Relaxed structures: Pd3In

In Pd3In, one In atom in 8 was replaced by Al or Hg. All runs used one cell of 32 atoms, in which the atoms and the lattice relaxed.

Al substituting for In in Pd3In (I4/mmm), 1 in 8, relaxed in r2SCAN:
{"group": "I4/mmm", "cell": {"a": 8.224, "c": 14.962}, "sites": [["Al", "2a", 0, 0, 0], ["In", "2b", 0, 0, 0.5], ["In", "4c", 0, 0.5, 0], ["In", "8f", 0.25, 0.25, 0.25], ["Pd", "4d", 0, 0.5, 0.25], ["Pd", "4e", 0, 0, 0.2507], ["Pd", "8h", 0.2481, 0.2481, 0], ["Pd", "16n", 0, 0.244, 0.1222], ["Pd", "16n", 0, 0.2511, 0.3754]]}

Al substituting for In in Pd3In (I4/mmm), 1 in 8, relaxed in PBEsol:
{"group": "I4/mmm", "cell": {"a": 8.152, "c": 14.916}, "sites": [["Al", "2a", 0, 0, 0], ["In", "2b", 0, 0, 0.5], ["In", "4c", 0, 0.5, 0], ["In", "8f", 0.25, 0.25, 0.25], ["Pd", "4d", 0, 0.5, 0.25], ["Pd", "4e", 0, 0, 0.2508], ["Pd", "8h", 0.2478, 0.2478, 0], ["Pd", "16n", 0, 0.2444, 0.1225], ["Pd", "16n", 0, 0.251, 0.3755]]}

Al substituting for In in Pd3In (I4/mmm), 1 in 8, relaxed in HSE06:
{"group": "I4/mmm", "cell": {"a": 8.293, "c": 14.751}, "sites": [["Al", "2a", 0, 0, 0], ["In", "2b", 0, 0, 0.5], ["In", "4c", 0, 0.5, 0], ["In", "8f", 0.25, 0.25, 0.25], ["Pd", "4d", 0, 0.5, 0.25], ["Pd", "4e", 0, 0, 0.2505], ["Pd", "8h", 0.2493, 0.2493, 0], ["Pd", "16n", 0, 0.2436, 0.1217], ["Pd", "16n", 0, 0.2511, 0.3752]]}

Hg substituting for In in Pd3In (I4/mmm), 1 in 8, relaxed in r2SCAN:
{"group": "I4/mmm", "cell": {"a": 8.253, "c": 15.037}, "sites": [["Hg", "2a", 0, 0, 0], ["In", "2b", 0, 0, 0.5], ["In", "4c", 0, 0.5, 0], ["In", "8f", 0.25, 0.25, 0.25], ["Pd", "4d", 0, 0.5, 0.25], ["Pd", "4e", 0, 0, 0.2498], ["Pd", "8h", 0.2493, 0.2493, 0.5], ["Pd", "16n", 0, 0.2499, 0.3748], ["Pd", "16n", 0, 0.2515, 0.1257]]}

Hg substituting for In in Pd3In (I4/mmm), 1 in 8, relaxed in PBEsol:
{"group": "I4/mmm", "cell": {"a": 8.17, "c": 15.005}, "sites": [["Hg", "2a", 0, 0, 0], ["In", "2b", 0, 0, 0.5], ["In", "4c", 0, 0.5, 0], ["In", "8f", 0.25, 0.25, 0.25], ["Pd", "4d", 0, 0.5, 0.25], ["Pd", "4e", 0, 0, 0.2499], ["Pd", "8h", 0.2496, 0.2496, 0.5], ["Pd", "16n", 0, 0.25, 0.3749], ["Pd", "16n", 0, 0.251, 0.1255]]}

Hg substituting for In in Pd3In (I4/mmm), 1 in 8, relaxed in HSE06:
{"group": "I4/mmm", "cell": {"a": 8.294, "c": 14.927}, "sites": [["Hg", "2a", 0, 0, 0], ["In", "2b", 0, 0, 0.5], ["In", "4c", 0, 0.5, 0], ["In", "8f", 0.25, 0.25, 0.25], ["Pd", "4d", 0, 0.5, 0.25], ["Pd", "4e", 0, 0, 0.2498], ["Pd", "8h", 0.2495, 0.2495, 0.5], ["Pd", "16n", 0, 0.2499, 0.3748], ["Pd", "16n", 0, 0.2516, 0.1258]]}
